Relaxed structures from a DFT study of P on Te's site in TeO2 (P41212)

They can include metastable forms and reference structures, such as a clean host or a free molecule. Learned potentials proposed many of the starting structures, and made any amorphous part.

A periodic cell (O32PTe15, charge -1), relaxed in r2SCAN:
48
Lattice="-9.6885 0 0 0 -9.6885 0 -4.8443 -4.8443 7.7035" pbc="T T T"
O -0.624 -0.366 0.069
P -8.944 -9.548 0.176
O -7.961 -6.083 0.429
O -3.056 -6.013 0.405
O -3.277 -1.236 0.469
O -7.895 -1.055 0.472
O -8.936 -3.608 1.335
O -8.789 -8.551 1.367
O -4.099 -8.437 1.377
O -4.09 -3.667 1.438
Te -7.341 -7.06 1.922
Te -2.586 -7.077 1.893
Te -2.597 -2.185 1.935
Te -7.459 -2.258 1.998
O -6.166 -5.343 2.308
O -11.01 -5.443 2.473
O -6.29 -10.305 2.554
O -11.326 -10.218 2.663
O -8.852 -11.431 3.122
O -3.776 -6.528 3.213
O -3.888 -11.496 3.261
O -8.559 -6.561 3.269
Te -9.936 -9.782 3.839
Te -5.015 -9.782 3.845
Te -5.078 -4.837 3.773
Te -9.852 -4.915 3.856
O -6.652 -3.507 4.119
O -6.601 -8.486 4.384
O -11.414 -8.362 4.375
O -11.452 -3.654 4.445
O -5.611 -6.066 5.067
O -10.444 -10.838 5.308
O -5.403 -10.845 5.335
O -10.338 -6.041 5.287
Te -7.028 -12.229 5.825
Te -11.968 -7.324 5.824
Te -7.09 -7.315 5.778
Te -11.979 -12.193 5.852
O -13.22 -8.965 6.248
O -8.451 -4.18 6.216
O -8.464 -8.884 6.263
O -13.207 -13.794 6.567
O -5.972 -7.989 7.137
O -10.791 -12.662 7.227
O -10.87 -7.884 7.245
Te -9.54 -14.358 7.647
Te -14.386 -9.525 7.622
Te -9.52 -9.522 7.669

A periodic cell (O32PTe15, charge +1), relaxed in r2SCAN:
48
Lattice="-9.6885 0 0 0 -9.6885 0 -4.8443 -4.8443 7.7035" pbc="T T T"
Te -4.691 -9.556 0.041
P -9.157 -9.169 0.001
Te -4.68 -4.676 0.001
O -8.89 -0.99 0.403
O -3.07 -6.029 0.485
O -7.865 -5.905 0.506
O -3.196 -1.194 0.51
O -8.889 -8.354 1.244
O -4.114 -8.44 1.435
O -9.062 -3.553 1.407
O -4.104 -3.619 1.442
Te -7.73 -2.059 1.72
Te -2.524 -7.125 1.908
Te -7.277 -6.984 1.927
Te -2.578 -2.253 1.946
O -6.188 -10.378 2.406
O -6.029 -5.439 2.411
O -11.09 -10.28 2.515
O -10.963 -5.496 2.457
O -3.758 -11.488 3.34
O -8.643 -11.391 3.287
O -3.659 -6.624 3.317
O -8.482 -6.55 3.303
Te -9.893 -9.728 3.835
Te -5.052 -9.893 3.85
Te -9.817 -4.973 3.852
Te -4.885 -5.048 3.868
O -6.647 -8.601 4.364
O -11.469 -8.499 4.386
O -6.546 -3.795 4.421
O -11.391 -3.636 4.399
O -5.437 -6.244 5.187
O -10.34 -6.117 5.249
O -5.541 -11.029 5.294
O -10.289 -10.869 5.293
Te -11.828 -12.122 5.777
Te -11.972 -7.364 5.795
Te -7.1 -7.42 5.757
Te -6.896 -12.577 5.994
O -13.287 -8.957 6.267
O -8.468 -8.943 6.264
O -8.394 -4.216 6.298
O -13.182 -13.745 6.462
O -10.742 -12.704 7.197
O -6.041 -8.037 7.194
O -10.88 -7.908 7.222
O -5.822 -13.747 7.301
Te -14.403 -9.532 7.661

A periodic cell (O32PTe15, atomic moments summing to 0.7 μB), relaxed in r2SCAN:
48
Lattice="-9.6885 0 0 0 -9.6885 0 -4.8443 -4.8443 7.7035" pbc="T T T"
P -9.001 -9.4 0.136
O -3.093 -6.004 0.433
O -7.959 -6.044 0.465
O -8.432 -1.173 0.507
O -3.254 -1.22 0.47
O -8.725 -8.544 1.398
O -4.084 -8.453 1.411
O -9.018 -3.623 1.426
O -4.138 -3.627 1.455
Te -2.559 -7.085 1.882
Te -7.306 -7.04 1.929
Te -7.566 -2.22 1.931
Te -2.616 -2.212 1.932
O -6.253 -10.285 2.393
O -6.114 -5.354 2.352
O -11.138 -10.276 2.508
O -10.993 -5.462 2.451
O -3.727 -6.55 3.241
O -8.69 -11.421 3.328
O -3.825 -11.434 3.299
O -8.522 -6.567 3.286
Te -9.924 -9.751 3.826
Te -5.078 -9.799 3.8
Te -9.829 -4.956 3.842
Te -4.995 -4.948 3.814
O -6.628 -3.625 4.242
O -11.492 -8.444 4.347
O -6.679 -8.547 4.375
O -11.402 -3.65 4.437
O -5.538 -6.188 5.094
O -5.556 -10.906 5.247
O -10.339 -6.107 5.245
O -10.41 -10.825 5.293
Te -7.005 -12.352 5.835
Te -11.889 -12.181 5.843
Te -7.117 -7.356 5.772
Te -11.989 -7.341 5.782
O -8.388 -4.194 6.246
O -13.269 -8.961 6.269
O -8.481 -8.911 6.281
O -12.953 -4.177 6.633
O -10.658 -12.596 7.207
O -6.004 -7.96 7.179
O -10.913 -7.867 7.235
O -5.6 -14.25 7.503
Te -9.531 -14.351 7.674
Te -14.411 -9.512 7.653
Te -9.556 -9.506 7.696

A periodic cell (O32PTe15, charge +1), relaxed in r2SCAN:
48
Lattice="-9.6885 0 0 0 -9.6885 0 -4.8443 -4.8443 7.7035" pbc="T T T"
O -7.797 -1.544 0.207
O -8.577 -6.656 0.263
O -3.083 -6.179 0.467
O -3.23 -1.341 0.467
O -9.148 -8.832 1.247
O -8.894 -3.932 1.392
O -4.212 -8.535 1.492
O -4.117 -3.8 1.458
Te -7.487 -2.385 1.812
Te -2.61 -2.356 1.919
Te -2.634 -7.177 2.004
O -6.279 -10.307 2.476
Te -7.269 -7.342 2.481
O -11.125 -5.524 2.527
O -1.698 -10.36 2.645
O -6.31 -5.639 2.631
O -8.82 -11.504 3.025
O -3.948 -11.648 3.251
O -3.875 -6.649 3.324
O -8.753 -6.736 3.386
Te -4.921 -9.994 3.723
Te -9.909 -9.812 3.67
Te -9.93 -4.963 3.863
Te -4.992 -5.003 3.922
O -6.662 -8.163 4.208
O -11.457 -3.585 4.337
O -6.559 -3.655 4.442
O -11.337 -8.491 4.457
O -10.14 -10.926 5.208
O -5.602 -10.849 5.268
O -5.512 -6.021 5.383
O -10.411 -5.926 5.395
Te -11.791 -12.054 5.734
Te -7.143 -12.241 5.823
Te -11.993 -7.423 5.929
Te -7.155 -7.194 5.899
O -8.193 -8.968 6.314
O -13.346 -13.447 6.42
O -13.182 -9.107 6.353
O -8.268 -4.155 6.428
O -10.715 -12.702 7.137
O -5.897 -7.822 7.149
O -10.681 -8.014 7.162
O -5.91 -12.724 7.294
Te -9.449 -9.571 7.601
Te -4.855 -9.528 7.585
Te -9.597 -14.368 7.674
P -14.065 -12.913 7.668

A periodic cell (O32PTe15, charge +1), relaxed in r2SCAN:
48
Lattice="-9.6885 0 0 0 -9.6885 0 -4.8443 -4.8443 7.7035" pbc="T T T"
Te -4.659 -9.564 0.057
O -2.997 -6.115 0.442
O -9.381 -0.869 0.357
O -7.813 -5.906 0.492
O -3.165 -1.202 0.529
O -8.904 -8.326 1.247
O -3.991 -3.678 1.425
O -8.911 -3.505 1.352
O -4.12 -8.451 1.473
Te -7.902 -1.818 1.511
Te -2.507 -7.145 1.943
Te -7.25 -6.979 1.933
Te -2.537 -2.261 1.958
O -10.912 -5.488 2.448
O -6.007 -5.444 2.405
O -6.162 -10.559 2.485
O -11.199 -10.22 2.589
O -8.717 -11.331 3.162
O -3.634 -6.583 3.332
O -8.447 -6.534 3.316
O -3.75 -11.579 3.356
Te -5.012 -9.972 3.863
Te -9.929 -9.705 3.853
Te -9.797 -4.968 3.867
Te -4.899 -5.013 3.882
O -6.599 -8.635 4.353
O -11.46 -8.45 4.417
O -6.558 -3.779 4.398
O -11.395 -3.679 4.429
O -5.455 -6.226 5.19
O -10.288 -10.889 5.288
O -10.305 -6.125 5.267
O -5.437 -11.058 5.387
Te -7.066 -7.457 5.744
Te -11.841 -12.145 5.786
Te -7.02 -12.428 5.854
Te -11.921 -7.349 5.854
O -8.425 -9.011 6.241
O -13.241 -8.955 6.255
O -8.374 -4.209 6.33
O -13.271 -13.729 6.467
O -10.767 -12.736 7.207
O -6.01 -8.09 7.176
O -10.81 -7.952 7.243
O -5.913 -13.317 7.293
P -14.169 -13.877 7.677
Te -9.467 -9.561 7.702
Te -14.34 -9.541 7.65

A periodic cell (O64PTe31, charge -1), relaxed in r2SCAN:
96
Lattice="0 9.6885 -7.7035 9.6885 0 -7.7035 -9.6885 0 -7.7035" pbc="T T T"
O -1.563 9.053 -20.418
O 1.054 7.955 -19.844
Te -0.228 9.59 -19.233
Te 4.69 9.595 -19.229
O -1.715 6.05 -18.732
O -0.638 8.48 -17.766
O 4.169 8.454 -17.823
Te -2.268 7.145 -17.309
Te 2.579 7.14 -17.318
O 1.298 5.523 -16.831
O -3.59 5.595 -16.802
O -1.136 6.58 -15.912
O 3.706 6.587 -15.928
Te -4.715 5.011 -15.416
Te 0.157 4.968 -15.436
O 9.092 9.225 -15.327
O -3.099 8.466 -14.956
O 1.736 3.628 -14.933
O -3.131 3.695 -14.897
O 1.726 8.506 -14.926
O 6.395 8.461 -14.868
O -7.837 8.63 -14.917
O 0.89 1.121 -14.064
O 5.574 5.993 -13.986
O -4.186 6.112 -13.976
O 0.687 6.059 -14.003
Te -2.61 2.538 -13.505
Te 2.333 2.613 -13.455
Te -2.563 7.421 -13.478
Te 2.267 7.405 -13.475
Te 7.103 7.445 -13.468
Te -7.413 7.432 -13.445
O -6.132 4.204 -12.99
O -1.325 4.156 -12.968
O 3.449 4.31 -12.96
O 3.526 9.035 -12.953
O -1.289 9.062 -13.044
O -6.154 9.027 -12.913
O 5.791 3.107 -12.256
O -3.735 3.063 -12.084
O 1.084 3.065 -12.126
O 5.852 7.815 -12.084
O 1.12 7.94 -12.115
O -3.69 7.98 -12.081
Te -4.996 4.697 -11.572
Te -0.203 4.727 -11.576
Te 4.694 4.727 -11.595
Te 9.541 4.706 -11.556
Te 4.705 9.495 -11.564
Te -0.26 9.594 -11.543
O -1.828 5.966 -11.079
O -6.583 6.062 -11.083
O 3.106 6.083 -11.074
O -6.595 1.105 -10.981
O -1.711 1.249 -10.997
O 3.099 1.192 -11.026
O -0.752 8.303 -10.29
O -5.585 3.593 -10.167
O 4.088 3.649 -10.174
O -0.682 3.63 -10.114
O 9.107 3.601 -10.113
O 4.177 8.427 -10.1
Te -7.11 2.248 -9.586
Te -2.277 2.339 -9.57
Te 2.549 2.332 -9.62
Te -2.283 7.134 -9.648
Te 2.543 7.148 -9.645
Te 7.488 2.232 -9.515
O -3.612 5.476 -9.159
O 1.275 5.509 -9.175
O 6.057 0.627 -9.134
O -3.523 0.671 -9.115
O 1.283 0.695 -9.106
O -8.379 0.674 -8.857
O -1.189 6.473 -8.281
O -5.909 1.783 -8.205
O -1.13 1.792 -8.189
O 3.683 1.824 -8.213
O 3.636 6.607 -8.199
Te 0.149 5.002 -7.752
Te -4.672 0.119 -7.732
Te 0.158 0.14 -7.703
Te 4.94 0.139 -7.722
Te -4.687 4.939 -7.722
P -8.942 0.105 -7.525
O -3.09 3.612 -7.271
O 1.765 3.675 -7.218
O 0.716 6.174 -6.389
O -4.115 1.168 -6.283
O 0.706 1.25 -6.277
O 5.508 1.26 -6.301
Te -2.583 2.567 -5.768
Te 2.281 2.566 -5.792
O -1.345 4.187 -5.222
O 1.138 3.11 -4.399
O -1.805 1.16 -3.431

A periodic cell (O64PTe31, charge +1), relaxed in r2SCAN:
96
Lattice="0 9.6885 -7.7035 9.6885 0 -7.7035 -9.6885 0 -7.7035" pbc="T T T"
O -1.585 9.158 -20.521
O 0.894 8.004 -19.978
Te -0.341 9.641 -19.207
O -1.704 5.942 -18.696
O 4.149 8.381 -17.864
O -0.737 8.451 -17.81
Te 2.568 7.116 -17.374
Te -2.293 7.064 -17.309
O -3.571 5.441 -16.824
O 1.241 5.527 -16.826
O -1.168 6.565 -15.881
O 3.654 6.59 -15.921
P 0.32 0.629 -15.445
Te -4.696 4.914 -15.402
Te 0.163 4.997 -15.383
Te 4.989 5.001 -15.404
O -3.058 3.596 -14.915
O 1.843 3.797 -14.874
O -3.126 8.512 -14.901
O 1.748 8.529 -14.906
O 6.533 8.499 -14.905
O 0.715 1.362 -14.168
O -4.138 6.031 -13.997
O 0.668 6.14 -13.977
O 5.547 6.1 -13.992
Te -7.983 7.831 -13.91
Te 2.372 2.677 -13.455
Te -2.577 7.376 -13.495
Te 2.31 7.385 -13.518
Te 7.109 7.448 -13.46
Te -2.586 2.537 -13.43
O -1.268 4.129 -12.954
O -6.116 4.167 -12.986
O 3.68 4.156 -12.96
O -6.22 8.905 -12.989
O -1.205 8.95 -12.996
O 3.556 9.018 -12.958
O -3.719 3.117 -12.06
O 1.189 3.154 -12.073
O 5.897 7.83 -12.057
O -3.706 7.932 -12.098
O 1.217 7.884 -12.053
O 6.072 3.053 -11.976
Te -5.006 4.761 -11.594
Te -0.085 9.413 -11.561
Te -5.074 9.493 -11.622
Te 4.719 9.501 -11.556
Te -0.177 4.725 -11.542
Te 4.803 4.663 -11.512
O 3.052 1.139 -11.059
O -6.625 5.952 -11.06
O -1.82 5.954 -11.075
O 3.152 5.967 -11.082
O -6.553 1.13 -10.981
O -1.812 1.244 -10.955
O -5.475 3.596 -10.153
O -0.625 8.268 -10.184
O 9.058 3.44 -10.097
O 4.203 3.544 -10.131
O -0.673 3.6 -10.096
O 4.166 8.391 -10.126
Te 2.625 7.062 -9.67
Te 7.461 2.061 -9.576
Te 2.554 2.258 -9.629
Te -7.007 2.371 -9.648
Te -2.26 7.104 -9.639
Te -2.317 2.358 -9.516
O 1.277 5.448 -9.185
O 6.092 0.632 -9.108
O -3.554 0.705 -9.073
O 1.234 0.693 -9.118
O -3.605 5.515 -9.134
O -8.438 0.758 -8.931
O -1.181 6.436 -8.253
O 8.582 1.163 -8.15
O 3.678 1.714 -8.218
O -5.95 1.805 -8.194
O 3.703 6.511 -8.23
O -1.158 1.794 -8.146
Te 0.152 4.914 -7.789
Te 0.145 0.144 -7.68
Te 4.956 0.108 -7.676
Te -4.686 0.156 -7.676
O 0.247 8.806 -7.332
O 1.757 3.667 -7.19
O -3.093 3.661 -7.144
O 0.743 6.13 -6.398
O 0.701 1.249 -6.263
O 5.495 1.234 -6.269
O -4.168 1.247 -6.236
Te 2.307 2.545 -5.779
Te -2.526 2.538 -5.741
O -1.222 4.113 -5.231
O 1.204 3.05 -4.335
Te -0.108 4.603 -3.784
O -1.75 1.013 -3.314

A periodic cell (O64PTe31, atomic moments summing to 0.7 μB), relaxed in r2SCAN:
96
Lattice="0 9.6885 -7.7035 9.6885 0 -7.7035 -9.6885 0 -7.7035" pbc="T T T"
O -1.416 9.039 -20.575
O 1.049 7.92 -19.758
Te 4.63 9.575 -19.301
Te -0.227 9.582 -19.247
O -1.73 6.022 -18.735
O 4.119 8.446 -17.88
O -0.7 8.48 -17.79
Te -2.279 7.133 -17.319
Te 2.552 7.139 -17.345
O 1.279 5.503 -16.84
O -3.609 5.552 -16.818
O -1.153 6.571 -15.912
O 3.691 6.605 -15.947
Te -4.735 5.002 -15.416
Te 0.163 4.982 -15.419
O 1.754 3.643 -14.915
O -3.14 3.677 -14.913
O -8.378 8.502 -14.889
O -3.121 8.497 -14.939
O 1.753 8.527 -14.925
O 6.447 8.47 -14.888
O 0.963 1.127 -14.011
O -4.19 6.106 -13.991
O 0.706 6.091 -14.005
O 5.54 6.054 -13.97
Te -2.605 2.568 -13.487
Te -7.548 7.435 -13.478
Te -2.59 7.41 -13.493
Te 2.308 7.412 -13.511
Te 7.108 7.429 -13.474
Te 2.38 2.639 -13.443
O -6.138 4.211 -13.002
O -1.299 4.17 -12.977
O 3.542 4.303 -12.966
O -1.26 9.016 -13.03
O 3.556 9.039 -12.967
O -6.225 9.053 -12.996
O -3.727 3.104 -12.082
O 1.137 3.11 -12.112
O 5.917 3.12 -12.125
O 1.167 7.942 -12.117
O 5.929 7.881 -12.064
O -3.731 7.979 -12.112
Te -0.182 4.722 -11.565
Te 4.717 4.75 -11.55
Te 9.535 4.69 -11.552
Te -5.011 4.751 -11.595
Te -0.158 9.489 -11.581
Te 4.712 9.526 -11.556
O -6.616 6.05 -11.105
O -6.558 1.149 -10.984
O -1.761 1.219 -11.046
O 3.07 1.197 -11.047
O -1.817 5.947 -11.046
O 3.093 6.045 -11.046
O -0.657 8.257 -10.275
O -5.547 3.64 -10.174
O 4.14 3.624 -10.157
O -0.667 3.586 -10.14
O 8.995 3.558 -10.146
O 4.175 8.42 -10.129
Te 7.503 2.124 -9.555
Te -7.037 2.303 -9.579
Te -2.281 2.317 -9.6
Te 2.557 2.316 -9.615
Te -2.258 7.135 -9.634
Te 2.547 7.154 -9.64
O 6.093 0.639 -9.124
O -3.512 0.657 -9.123
O 1.285 0.702 -9.1
O -3.579 5.524 -9.12
O 1.262 5.53 -9.123
O -8.117 0.647 -8.78
O -1.134 1.776 -8.209
O 3.71 1.799 -8.221
O -5.794 1.897 -8.215
O -1.166 6.553 -8.217
O 3.633 6.636 -8.187
O 8.945 0.211 -7.902
Te 4.96 0.135 -7.701
Te -4.677 0.169 -7.728
Te 0.151 0.151 -7.704
Te -4.689 4.982 -7.711
Te 0.119 4.982 -7.733
P -8.993 0.262 -7.561
O -3.102 3.653 -7.223
O 1.729 3.66 -7.215
O -4.118 1.208 -6.266
O 0.687 1.247 -6.263
O 5.517 1.249 -6.284
O 0.663 6.066 -6.277
Te -2.573 2.575 -5.763
Te 2.272 2.568 -5.782
O -1.303 4.185 -5.256
O 1.146 3.102 -4.371
O -1.788 1.098 -3.386

A periodic cell (O64PTe31, charge +1), relaxed in r2SCAN:
96
Lattice="0 9.6885 -7.7035 9.6885 0 -7.7035 -9.6885 0 -7.7035" pbc="T T T"
O -1.552 9.003 -20.584
O 1.028 7.948 -19.978
Te -0.182 9.507 -19.425
O -1.679 6.084 -18.747
O -0.641 8.492 -17.888
O 4.099 8.512 -17.874
O -5.542 8.534 -17.744
Te -2.232 7.218 -17.363
Te 2.563 7.093 -17.319
O -3.402 5.505 -16.793
O 1.299 5.457 -16.793
O 3.725 6.611 -15.927
O -1.051 6.775 -15.924
O -1.06 1.783 -15.807
Te -0.018 5.062 -15.503
P 0.474 1.627 -15.417
Te -4.604 4.955 -15.44
O -7.783 8.167 -15.17
O 1.1 3.042 -15.149
O 1.731 8.433 -14.966
O -3.039 3.581 -14.923
O 6.481 8.397 -14.891
O -3.122 8.52 -14.884
O 0.58 0.867 -14.132
O 0.814 5.851 -14.032
O -4.056 6.043 -13.989
O 5.429 6.024 -13.916
Te -7.418 7.31 -13.577
Te -2.534 7.41 -13.511
Te 2.289 7.399 -13.501
Te -2.555 2.521 -13.439
Te 7.054 7.358 -13.418
O -6.146 4.173 -12.954
O -6.169 9.046 -12.98
Te 2.458 2.365 -12.933
O -1.365 4.198 -12.922
O 3.468 9.021 -12.913
O -1.37 9.066 -12.901
O 3.448 4.043 -12.768
O 1.01 7.858 -12.196
O -3.752 3.079 -12.106
O -3.75 7.869 -12.088
O 0.971 2.99 -12.047
O 5.984 3.093 -11.976
O 5.85 7.828 -12.034
Te -4.898 9.422 -11.656
Te -4.937 4.723 -11.613
Te -0.205 4.758 -11.558
Te -0.116 9.477 -11.551
Te 4.67 9.529 -11.537
Te 4.633 4.843 -11.436
O 3.038 1.528 -11.213
O -6.588 1.203 -11.04
O -1.713 1.264 -11.044
O -6.559 5.967 -11.005
O -1.75 6.045 -11.046
O 3.135 6.088 -11.009
O -5.356 3.599 -10.153
O 9.02 3.6 -10.129
O -0.686 3.704 -10.072
O -0.618 8.361 -10.132
O 4.171 3.747 -9.987
Te -6.994 2.431 -9.673
Te -2.254 2.312 -9.599
Te 7.436 2.293 -9.621
Te -2.192 7.161 -9.574
Te 2.507 2.443 -9.483
Te 2.533 7.173 -9.442
O -3.498 0.699 -9.061
O 1.37 0.753 -9.132
O -3.512 5.542 -9.057
O 6.283 0.653 -9.031
O -8.511 1.046 -8.954
O 1.353 5.499 -9.047
O 3.78 1.767 -8.325
O 3.854 6.531 -8.271
O -5.915 1.83 -8.244
O -1.059 1.795 -8.215
O -1.074 6.556 -8.187
Te 0.175 0.187 -7.763
Te 5.055 0.105 -7.71
Te -4.732 0.208 -7.723
Te 0.128 4.95 -7.72
Te -4.681 4.97 -7.71
O 1.789 3.548 -7.259
O -3.127 3.661 -7.151
O 0.745 1.178 -6.274
O 5.536 1.203 -6.267
O -4.222 1.255 -6.225
O 0.73 5.929 -6.229
Te 2.321 2.525 -5.76
Te -2.607 2.57 -5.697
O -1.304 4.178 -5.233
O 1.13 3.075 -4.405
Te -0.109 4.687 -3.879
O -1.676 1.162 -3.268

A periodic cell (O32PTe15, charge +1), relaxed in r2SCAN:
48
Lattice="-9.6885 0 0 0 -9.6885 0 -4.8443 -4.8443 7.7035" pbc="T T T"
O -3.192 -5.851 0.433
O -3.298 -1.189 0.42
O -7.952 -5.863 0.5
O -8.403 -0.88 0.777
P -9.666 -9.65 1.001
O -4.232 -8.314 1.328
O -9.209 -8.228 1.296
O -4.27 -3.565 1.376
O -9.075 -3.441 1.379
Te -2.601 -7.124 1.688
Te -2.764 -2.357 1.758
Te -7.421 -7.041 1.864
Te -7.508 -2.178 1.995
O -10.468 -10.173 2.241
O -6.206 -10.281 2.349
O -5.984 -5.614 2.343
O -10.939 -5.501 2.34
O -3.687 -11.321 3.222
O -3.518 -6.752 3.268
O -8.452 -6.451 3.316
O -8.444 -11.472 3.532
Te -5.09 -9.792 3.796
Te -4.816 -5.153 3.762
Te -9.899 -4.903 3.787
Te -9.52 -9.689 4.157
O -11.59 -3.661 4.267
O -11.272 -8.59 4.396
O -6.717 -8.578 4.359
O -6.375 -4.009 4.515
O -5.283 -6.43 5.087
O -5.641 -10.98 5.15
O -10.371 -6.06 5.199
O -10.253 -10.938 5.289
Te -12.1 -12.115 5.612
Te -11.955 -7.394 5.691
Te -7.003 -7.252 5.684
O -4.12 -13.245 5.895
Te -5.996 -12.803 6.124
O -13.342 -8.923 6.219
O -8.665 -8.893 6.164
O -8.324 -13.603 6.323
O -11.164 -12.867 7.054
O -6.144 -7.983 7.185
O -10.976 -7.857 7.234
Te -9.546 -14.259 7.529
O -5.729 -4.851 7.493
Te -9.68 -9.548 7.624
Te -14.41 -9.453 7.684

A periodic cell (O32PTe15, atomic moments summing to 0.7 μB), relaxed in r2SCAN:
48
Lattice="-9.6885 0 0 0 -9.6885 0 -4.8443 -4.8443 7.7035" pbc="T T T"
Te -4.72 -4.638 0.003
P -9.012 -9.379 0.11
O -7.92 -5.999 0.469
O -3.114 -5.98 0.455
O -8.484 -1.164 0.53
O -3.237 -1.205 0.476
O -8.731 -8.502 1.351
O -4.085 -8.443 1.409
O -9.029 -3.611 1.416
O -4.15 -3.579 1.446
Te -2.545 -7.088 1.874
Te -7.299 -7.035 1.92
Te -7.589 -2.224 1.923
Te -2.608 -2.208 1.937
O -6.249 -10.281 2.39
O -10.98 -5.461 2.436
O -6.087 -5.377 2.384
O -11.097 -10.276 2.497
O -3.804 -11.413 3.307
O -8.522 -6.562 3.269
O -3.686 -6.57 3.26
O -8.681 -11.447 3.354
Te -9.918 -9.754 3.841
Te -5.088 -9.794 3.801
Te -9.825 -4.965 3.833
Te -4.981 -4.96 3.851
O -11.494 -8.467 4.35
O -6.599 -3.69 4.303
O -6.698 -8.55 4.373
O -11.395 -3.658 4.432
O -5.481 -6.24 5.108
O -5.574 -10.92 5.236
O -10.339 -6.128 5.224
O -10.426 -10.835 5.299
Te -7.029 -12.354 5.841
Te -11.889 -12.196 5.84
Te -7.115 -7.356 5.774
Te -11.996 -7.331 5.761
O -13.295 -8.946 6.261
O -8.498 -8.887 6.284
O -8.4 -4.195 6.252
O -12.937 -4.223 6.61
O -10.668 -12.602 7.215
O -6.037 -7.998 7.188
O -10.941 -7.853 7.228
O -5.607 -14.184 7.442
Te -9.533 -14.354 7.687
Te -14.413 -9.526 7.651

A periodic cell (O64PTe31, atomic moments summing to 0.7 μB), relaxed in r2SCAN:
96
Lattice="0 9.6885 -7.7035 9.6885 0 -7.7035 -9.6885 0 -7.7035" pbc="T T T"
O -1.413 9.041 -20.583
O 1.045 7.919 -19.749
Te 4.617 9.578 -19.302
Te -0.235 9.585 -19.245
O -1.74 6.017 -18.73
O 4.106 8.447 -17.881
O -0.711 8.481 -17.792
Te -2.289 7.132 -17.318
Te 2.542 7.142 -17.348
O 1.263 5.507 -16.846
O -3.626 5.556 -16.818
O -1.166 6.57 -15.91
O 3.677 6.606 -15.946
Te -4.751 5.009 -15.413
Te 0.156 4.986 -15.418
O -3.157 3.685 -14.91
O 1.76 3.665 -14.918
O -8.439 8.508 -14.872
O -3.125 8.508 -14.932
O 1.748 8.536 -14.924
O 6.447 8.479 -14.886
O 0.948 1.154 -14.032
O -4.206 6.116 -13.992
O 0.695 6.102 -14.008
O 5.531 6.066 -13.974
Te -2.617 2.573 -13.488
Te -7.57 7.441 -13.485
Te -2.601 7.414 -13.49
Te 2.302 7.414 -13.513
Te 7.104 7.43 -13.476
Te 2.374 2.648 -13.449
O -6.142 4.212 -13.003
O -1.306 4.172 -12.98
O 3.543 4.304 -12.965
O -1.263 9.01 -13.017
O 3.56 9.039 -12.973
O -6.234 9.061 -12.999
O -3.732 3.105 -12.078
O 1.132 3.12 -12.118
O 5.917 3.122 -12.122
O 1.173 7.946 -12.112
O 5.93 7.885 -12.061
O -3.741 7.982 -12.107
Te -0.191 4.725 -11.567
Te 9.527 4.689 -11.551
Te -5.021 4.754 -11.593
Te -0.168 9.486 -11.564
Te 4.709 9.528 -11.558
Te 4.713 4.749 -11.544
O -6.625 6.048 -11.105
O -6.559 1.152 -10.989
O -1.772 1.216 -11.047
O 3.057 1.198 -11.049
O -1.832 5.942 -11.044
O 3.087 6.04 -11.042
O -0.65 8.236 -10.269
O 8.988 3.548 -10.152
O -5.561 3.643 -10.172
O 4.135 3.618 -10.155
O -0.674 3.582 -10.145
O 4.166 8.419 -10.134
Te 7.486 2.127 -9.553
Te -7.044 2.301 -9.582
Te -2.29 2.319 -9.603
Te 2.546 2.316 -9.616
Te -2.266 7.134 -9.633
Te 2.539 7.16 -9.646
O 6.08 0.644 -9.119
O -3.524 0.659 -9.124
O 1.272 0.703 -9.104
O -3.6 5.529 -9.125
O 1.244 5.537 -9.124
O -8.104 0.624 -8.783
O -1.146 1.777 -8.211
O 3.694 1.795 -8.22
O -5.803 1.902 -8.215
O -1.189 6.543 -8.207
O 3.616 6.644 -8.185
O 8.934 0.253 -7.935
Te 4.949 0.135 -7.697
Te -4.686 0.172 -7.725
Te 0.144 0.152 -7.702
Te -4.701 4.988 -7.71
Te 0.111 4.98 -7.733
P -9.007 0.277 -7.572
O -3.107 3.66 -7.222
O 1.726 3.667 -7.215
O -4.129 1.217 -6.268
O 0.679 1.257 -6.267
O 5.503 1.254 -6.282
O 0.653 6.066 -6.274
Te -2.58 2.579 -5.766
Te 2.267 2.57 -5.784
O -1.306 4.187 -5.261
O 1.143 3.104 -4.372
O -1.794 1.077 -3.368

A periodic cell (O32PTe15, charge +1), relaxed in HSE06:
48
Lattice="-9.6885 0 0 0 -9.6885 0 -4.8443 -4.8443 7.7035" pbc="T T T"
Te -4.605 -4.707 0
Te -4.64 -9.551 0.063
O -9.382 -0.854 0.374
O -3.009 -6.1 0.463
O -7.817 -5.887 0.506
O -3.181 -1.206 0.529
O -8.912 -8.313 1.245
O -8.904 -3.49 1.336
O -3.988 -3.675 1.421
O -4.096 -8.444 1.466
Te -7.937 -1.804 1.49
Te -2.521 -7.126 1.949
Te -7.262 -6.956 1.935
Te -2.56 -2.254 1.958
O -6.005 -5.462 2.419
O -6.171 -10.56 2.476
O -10.905 -5.5 2.456
O -11.216 -10.227 2.591
O -8.725 -11.304 3.127
O -3.634 -6.568 3.333
O -8.448 -6.521 3.313
O -3.753 -11.581 3.354
Te -5.035 -9.995 3.85
Te -9.949 -9.717 3.841
Te -9.805 -4.984 3.872
Te -4.907 -5.033 3.893
O -6.591 -8.637 4.356
O -11.448 -8.453 4.42
O -6.552 -3.79 4.415
O -11.383 -3.684 4.441
O -5.461 -6.235 5.192
O -10.299 -10.898 5.269
O -10.314 -6.125 5.269
O -5.453 -11.07 5.369
Te -7.054 -7.478 5.745
Te -11.817 -12.156 5.791
Te -7.001 -12.445 5.859
Te -11.894 -7.366 5.854
O -8.415 -9.008 6.251
O -13.234 -8.94 6.258
O -8.371 -4.203 6.337
O -13.27 -13.734 6.472
O -10.757 -12.738 7.206
O -6.002 -8.098 7.177
O -10.796 -7.973 7.235
O -5.912 -13.315 7.29
Te -14.324 -9.528 7.64
P -14.175 -13.874 7.678
